Computed properties of Na2MgZnB2N4 (C222)

This crystal was derived from LiMgBN2 (I-4m2) by replacing Li by Na, then replacing 50% of the Mg by Zn in an ordered pattern.

The geometry is from r2SCAN (our DFT code, 500 eV cutoff) under symmetry constraints. Single-point runs followed with the hybrid HSE06 (VASP). Values from PBEsol (our DFT code) follow a separate relaxation.

Computing times, on virtual CPUs of a shared AMD EPYC server
Method | k-points | One run
r2SCAN (our DFT code) | 6×6×5 | 54 s on 1 CPU
PBEsol (our DFT code) | 6×6×5 | 33 s on 1 CPU
TM (VASP) | 6×6×5 | not given
r2SCAN (our DFT code, second run) | 6×6×5 | 66 s on 1 CPU
HSE06 (VASP) | 3×3×3 | not given
RS-DDH (our DFT code) | 3×3×3 | 41 s on 1 CPU
RPA@r2SCAN (VASP) | n/a | not given
One run is the wall time to compute the 10-atom cell from scratch, at fixed geometry with those k-points, plus any analysis of its bands, orbitals and charges, which differs between methods. One run of RS-DDH (our DFT code) leaves out the run for its permittivity. The RPA's time for a cell covers about twenty starts of its program, on the primitive cell and several k-meshes, which count as one run.

A machine-learned potential finds that this structure, once disturbed, distorts and gains at least 59 meV per atom.

The crystal is orthorhombic (C222). Its primitive cell in POSCAR format:
Na2MgZnB2N4
1.0
-4.4611 -2.011 -2.011
4.4611 -2.011 -2.011
0 -4.0222 4.0222
Na B N Zn Mg
2 2 4 1 1
Direct
0 0 0
0.5 0.5 0.5
0.5 0 0.7561
0 0.5 0.2439
0.6477 0.8476 0.7528
0.1524 0.3523 0.2472
0.3523 0.1524 0.7528
0.8476 0.6477 0.2472
0.5 0.5 0
0 0 0.5

Property | r2SCAN | HSE06 | PBEsol
Band gap (eV) | 1.96 | 2.86 | 1.64
Formation energy (eV/atom) | −0.622 | n/a | −0.499
Volume per atom (Å³) | 14.43 | n/a | 14.44
Mean static permittivity | 8.0 | n/a | 8.3
Harmonic-mean electron mass (m_e) | 0.441 | n/a | 0.446
Harmonic-mean hole mass (m_e) | 1.27 | n/a | 1.25

In r2SCAN the gap is indirect; the valence edge is mainly N p. The hybrid RS-DDH in our DFT code disagrees on the band gap, giving 3.98 eV.

At 0 K, r2SCAN finds no imaginary vibration at the zone centre, though PBEsol finds almost no stiffness against one strain. The RPA's numerical error is about 5 meV per atom in a crystal with a clear gap and 15 in one without, or at times three times that, so it doesn't resolve smaller differences. In RPA@r2SCAN (VASP), at the r2SCAN geometry, this crystal's formation energy from the elements is −0.597 eV/atom.